Relaxed structures: BaSb3

Hydrostatic pressure was applied to BaSb3. The atoms and the lattice relaxed at each pressure.

BaSb3 (P21/c), at 2 GPa, relaxed in r2SCAN (VASP):
{"group": "P2_1/c", "cell": {"a": 7.013, "b": 8.07, "c": 10.188, "beta": 104.66}, "sites": [["Ba", "4e", 0.1805, 0.0751, 0.288], ["Sb", "4e", 0.1319, 0.741, 0.5289], ["Sb", "4e", 0.3154, 0.5008, 0.2049], ["Sb", "4e", 0.483, 0.6687, 0.4545]]}

BaSb3 (P21/c), at 2 GPa, relaxed in PBEsol (VASP):
{"group": "P2_1/c", "cell": {"a": 6.898, "b": 7.764, "c": 9.946, "beta": 104.77}, "sites": [["Ba", "4e", 0.2015, 0.0637, 0.3029], ["Sb", "4e", 0.1011, 0.7212, 0.526], ["Sb", "4e", 0.2923, 0.0024, 0.6988], ["Sb", "4e", 0.4714, 0.6762, 0.4539]]}

BaSb3 (P21/c), at 4 GPa, relaxed in r2SCAN (VASP) (doubtful: the cell's symmetry or starting geometry may have kept it from a lower structure):
{"group": "P2_1/c", "cell": {"a": 7.186, "b": 7.913, "c": 9.044, "beta": 101.62}, "sites": [["Ba", "4e", 0.217, 0.0471, 0.709], ["Sb", "4e", 0.083, 0.6681, 0.5177], ["Sb", "4e", 0.2909, 0.0067, 0.3022], ["Sb", "4e", 0.4637, 0.7335, 0.4808]]}

BaSb3 (P21/c), at 4 GPa, relaxed in PBEsol (VASP):
{"group": "P2_1/c", "cell": {"a": 6.742, "b": 7.501, "c": 9.165, "beta": 96.42}, "sites": [["Ba", "4e", 0.2253, 0.028, 0.7141], ["Sb", "4e", 0.0483, 0.6865, 0.5002], ["Sb", "4e", 0.2782, 0.5047, 0.8048], ["Sb", "4e", 0.4837, 0.7181, 0.4973]]}

BaSb3 (P21/c), at 6 GPa, relaxed in r2SCAN (VASP):
{"group": "P2_1/c", "cell": {"a": 6.899, "b": 7.719, "c": 9.105, "beta": 99.74}, "sites": [["Ba", "4e", 0.2133, 0.0364, 0.711], ["Sb", "4e", 0.0652, 0.674, 0.5096], ["Sb", "4e", 0.2946, 0.0023, 0.308], ["Sb", "4e", 0.4782, 0.7234, 0.4903]]}

BaSb3 (P21/c), at 6 GPa, relaxed in PBEsol (VASP):
{"group": "P2_1/c", "cell": {"a": 6.626, "b": 7.409, "c": 9.058, "beta": 95.69}, "sites": [["Ba", "4e", 0.2323, 0.0228, 0.7145], ["Sb", "4e", 0.0352, 0.6904, 0.5003], ["Sb", "4e", 0.2704, 0.5015, 0.8036], ["Sb", "4e", 0.4845, 0.7153, 0.4974]]}

BaSb3 (P21/c), at 8 GPa, relaxed in r2SCAN (VASP):
{"group": "P2_1/c", "cell": {"a": 6.615, "b": 7.359, "c": 9.475, "beta": 90.01}, "sites": [["Ba", "4e", 0.25, 0.0283, 0.7238], ["Sb", "4e", 0.0276, 0.7071, 0.5014], ["Sb", "4e", 0.25, 0.5068, 0.8455], ["Sb", "4e", 0.4725, 0.7072, 0.5013]]}

BaSb3 (P21/c), at 8 GPa, relaxed in PBEsol (VASP):
{"group": "P2_1/c", "cell": {"a": 6.515, "b": 7.245, "c": 9.077, "beta": 90.07}, "sites": [["Ba", "4e", 0.2497, 0.0179, 0.7189], ["Sb", "4e", 0.0171, 0.7065, 0.5002], ["Sb", "4e", 0.2503, 0.5045, 0.8163], ["Sb", "4e", 0.4832, 0.7069, 0.5003]]}
